Relaxed structures: InAs

Films of InAs with (10-10) faces were cut to different thicknesses. Each has the bulk's composition, and bare surfaces. The in-plane lattice was held at the bulk's, and all atoms relaxed.

The (10-10) surface of InAs (P63mc), 7.5 Å film, relaxed in PBEsol:
8
Lattice="4.2949 0 0 0 7.0577 0 0 0 17.9772" pbc="T T F"
As 2.147 4.366 6.19
In 2.147 6.746 7.129
In 0 3.742 7.606
As 0 1.025 7.799
As 0 4.554 10.178
In 0 0.214 10.371
In 2.147 3.217 10.848
As 2.147 0.837 11.787

The (10-10) surface of InAs (P63mc), 18.7 Å film, relaxed in PBEsol:
20
Lattice="4.2949 0 0 0 7.0577 0 0 0 29.1758" pbc="T T F"
As 2.147 4.278 6.235
In 2.147 6.669 7.121
In 0 3.676 7.663
As 0 0.963 7.779
As 0 4.45 10.207
In 0 0.042 10.288
As 2.147 0.943 11.513
In 2.147 3.592 11.459
In 2.147 0.042 13.99
As 2.147 4.458 13.95
As 0 0.929 15.226
In 0 3.57 15.185
In 0 0.063 17.717
As 0 4.472 17.663
In 2.147 3.57 18.888
As 2.147 0.921 18.968
As 2.147 4.492 21.397
In 2.147 0.147 21.513
In 0 3.141 22.055
As 0 0.75 22.941
